Relaxed structures: K3H2F

In K3H2F, a fraction x of the K atoms was replaced by Na. Every composition used one cell of 12 atoms with 6 of these sites, and the atoms and the lattice relaxed.

K3H2F (I4/mmm), relaxed in r2SCAN+D4 (our DFT code):
{"group": "I4/mmm", "cell": {"a": 3.88, "c": 16.491}, "sites": [["F", "2b", 0, 0, 0.5], ["H", "4e", 0, 0, 0.1653], ["K", "2a", 0, 0, 0], ["K", "4e", 0, 0, 0.3373]]}

K3H2F (I4/mmm), relaxed in MS0 (VASP):
{"group": "I4/mmm", "cell": {"a": 3.91, "c": 16.609}, "sites": [["F", "2b", 0, 0, 0.5], ["H", "4e", 0, 0, 0.1654], ["K", "2a", 0, 0, 0], ["K", "4e", 0, 0, 0.3371]]}

K3H2F (I4/mmm), relaxed in vdW-DF-cx (SIESTA):
{"group": "I4/mmm", "cell": {"a": 3.922, "c": 16.659}, "sites": [["F", "2b", 0, 0, 0.5], ["H", "4e", 0, 0, 0.1654], ["K", "2a", 0, 0, 0], ["K", "4e", 0, 0, 0.3372]]}

K2NaH2F (Cmcm), relaxed in PBEsol (our DFT code):
{"group": "Cmcm", "cell": {"a": 5.281, "b": 15.574, "c": 5.294}, "sites": [["F", "4c", 0, 0.2654, 0.25], ["H", "4c", 0, 0.0856, 0.75], ["H", "4c", 0, 0.4284, 0.75], ["K", "4c", 0, 0.0865, 0.25], ["K", "4c", 0, 0.2534, 0.75], ["Na", "4c", 0, 0.4187, 0.25]]}

K2NaH2F (Cmcm), relaxed in r2SCAN+D4 (our DFT code):
{"group": "Cmcm", "cell": {"a": 5.285, "b": 15.568, "c": 5.299}, "sites": [["F", "4c", 0, 0.2669, 0.25], ["H", "4c", 0, 0.0858, 0.75], ["H", "4c", 0, 0.4287, 0.75], ["K", "4c", 0, 0.0874, 0.25], ["K", "4c", 0, 0.2539, 0.75], ["Na", "4c", 0, 0.4186, 0.25]]}

K2NaH2F (Cmcm), relaxed in MS0 (VASP):
{"group": "Cmcm", "cell": {"a": 5.323, "b": 15.627, "c": 5.339}, "sites": [["F", "4c", 0, 0.2675, 0.25], ["H", "4c", 0, 0.0861, 0.75], ["H", "4c", 0, 0.4294, 0.75], ["K", "4c", 0, 0.0862, 0.25], ["K", "4c", 0, 0.2541, 0.75], ["Na", "4c", 0, 0.418, 0.25]]}

K2NaH2F (Cmcm), relaxed in vdW-DF-cx (SIESTA):
{"group": "Cmcm", "cell": {"a": 5.353, "b": 15.816, "c": 5.362}, "sites": [["F", "4c", 0, 0.2651, 0.25], ["H", "4c", 0, 0.0854, 0.75], ["H", "4c", 0, 0.4278, 0.75], ["K", "4c", 0, 0.0872, 0.25], ["K", "4c", 0, 0.2533, 0.75], ["Na", "4c", 0, 0.4191, 0.25]]}

KNa2H2F (Amm2), relaxed in PBEsol (our DFT code):
{"group": "Amm2", "cell": {"a": 5.06, "b": 5.095, "c": 14.798}, "sites": [["F", "2a", 0, 0, 0.511], ["F", "2b", 0.5, 0, 0.9972], ["H", "2a", 0, 0, 0.1538], ["H", "2a", 0, 0, 0.8405], ["H", "2b", 0.5, 0, 0.3198], ["H", "2b", 0.5, 0, 0.6784], ["K", "2a", 0, 0, 0.3344], ["K", "2b", 0.5, 0, 0.5012], ["Na", "2a", 0, 0, 0.002], ["Na", "2a", 0, 0, 0.6656], ["Na", "2b", 0.5, 0, 0.1621], ["Na", "2b", 0.5, 0, 0.8342]]}

KNa2H2F (Amm2), relaxed in r2SCAN+D4 (our DFT code):
{"group": "Amm2", "cell": {"a": 5.052, "b": 5.091, "c": 14.777}, "sites": [["F", "2a", 0, 0, 0.5119], ["F", "2b", 0.5, 0, 0.9971], ["H", "2a", 0, 0, 0.1532], ["H", "2a", 0, 0, 0.8415], ["H", "2b", 0.5, 0, 0.3192], ["H", "2b", 0.5, 0, 0.6786], ["K", "2a", 0, 0, 0.3344], ["K", "2b", 0.5, 0, 0.5007], ["Na", "2a", 0, 0, 0.0021], ["Na", "2a", 0, 0, 0.6654], ["Na", "2b", 0.5, 0, 0.1611], ["Na", "2b", 0.5, 0, 0.8348]]}

KNa2H2F (Amm2), relaxed in MS0 (VASP):
{"group": "Amm2", "cell": {"a": 5.063, "b": 5.12, "c": 14.761}, "sites": [["F", "2a", 0, 0, 0.5128], ["F", "2b", 0.5, 0, 0.9965], ["H", "2a", 0, 0, 0.1527], ["H", "2a", 0, 0, 0.8411], ["H", "2b", 0.5, 0, 0.3185], ["H", "2b", 0.5, 0, 0.6793], ["K", "2a", 0, 0, 0.334], ["K", "2b", 0.5, 0, 0.5011], ["Na", "2a", 0, 0, 0.0019], ["Na", "2a", 0, 0, 0.666], ["Na", "2b", 0.5, 0, 0.1621], ["Na", "2b", 0.5, 0, 0.8338]]}

KNa2H2F (Amm2), relaxed in vdW-DF-cx (SIESTA):
{"group": "Amm2", "cell": {"a": 5.135, "b": 5.167, "c": 15.064}, "sites": [["F", "2a", 0, 0, 0.5104], ["F", "2b", 0.5, 0, 0.9968], ["H", "2a", 0, 0, 0.154], ["H", "2a", 0, 0, 0.8403], ["H", "2b", 0.5, 0, 0.3204], ["H", "2b", 0.5, 0, 0.678], ["K", "2a", 0, 0, 0.3348], ["K", "2b", 0.5, 0, 0.501], ["Na", "2a", 0, 0, 0.0018], ["Na", "2a", 0, 0, 0.666], ["Na", "2b", 0.5, 0, 0.1624], ["Na", "2b", 0.5, 0, 0.834]]}

KNa5H4F2 (Cmmm), relaxed in PBEsol (our DFT code):
{"group": "Cmmm", "cell": {"a": 4.945, "b": 14.459, "c": 4.935}, "sites": [["F", "2b", 0, 0.5, 0], ["F", "2d", 0, 0, 0.5], ["H", "4i", 0, 0.1626, 0], ["H", "4j", 0, 0.3222, 0.5], ["K", "2c", 0, 0.5, 0.5], ["Na", "2a", 0, 0, 0], ["Na", "4i", 0, 0.3326, 0], ["Na", "4j", 0, 0.1656, 0.5]]}

KNa5H4F2 (Cmmm), relaxed in r2SCAN+D4 (our DFT code):
{"group": "Cmmm", "cell": {"a": 4.938, "b": 14.407, "c": 4.928}, "sites": [["F", "2b", 0, 0.5, 0], ["F", "2d", 0, 0, 0.5], ["H", "4i", 0, 0.162, 0], ["H", "4j", 0, 0.322, 0.5], ["K", "2c", 0, 0.5, 0.5], ["Na", "2a", 0, 0, 0], ["Na", "4i", 0, 0.3331, 0], ["Na", "4j", 0, 0.165, 0.5]]}

KNa5H4F2 (Cmmm), relaxed in MS0 (VASP):
{"group": "Cmmm", "cell": {"a": 4.949, "b": 14.367, "c": 4.938}, "sites": [["F", "2b", 0, 0.5, 0], ["F", "2d", 0, 0, 0.5], ["H", "4i", 0, 0.1622, 0], ["H", "4j", 0, 0.3212, 0.5], ["K", "2c", 0, 0.5, 0.5], ["Na", "2a", 0, 0, 0], ["Na", "4i", 0, 0.3318, 0], ["Na", "4j", 0, 0.1651, 0.5]]}

KNa5H4F2 (Cmmm), relaxed in vdW-DF-cx (SIESTA):
{"group": "Cmmm", "cell": {"a": 5.021, "b": 14.739, "c": 5.011}, "sites": [["F", "2b", 0, 0.5, 0], ["F", "2d", 0, 0, 0.5], ["H", "4i", 0, 0.1623, 0], ["H", "4j", 0, 0.3227, 0.5], ["K", "2c", 0, 0.5, 0.5], ["Na", "2a", 0, 0, 0], ["Na", "4i", 0, 0.3327, 0], ["Na", "4j", 0, 0.1655, 0.5]]}

Na3H2F (I4/mmm), relaxed in r2SCAN+D4 (our DFT code):
{"group": "I4/mmm", "cell": {"a": 3.322, "c": 14.109}, "sites": [["F", "2b", 0, 0, 0.5], ["H", "4e", 0, 0, 0.1657], ["Na", "2a", 0, 0, 0], ["Na", "4e", 0, 0, 0.3357]]}

Na3H2F (started in I4/mmm), relaxed in MS0 (VASP):
{"group": "Fmmm", "cell": {"a": 4.687, "b": 4.7, "c": 14.001}, "sites": [["F", "4b", 0, 0, 0.5], ["H", "8i", 0, 0, 0.1661], ["Na", "4a", 0, 0, 0], ["Na", "8i", 0, 0, 0.3347]]}

Na3H2F (I4/mmm), relaxed in vdW-DF-cx (SIESTA):
{"group": "I4/mmm", "cell": {"a": 3.401, "c": 14.441}, "sites": [["F", "2b", 0, 0, 0.5], ["H", "4e", 0, 0, 0.1659], ["Na", "2a", 0, 0, 0], ["Na", "4e", 0, 0, 0.3353]]}
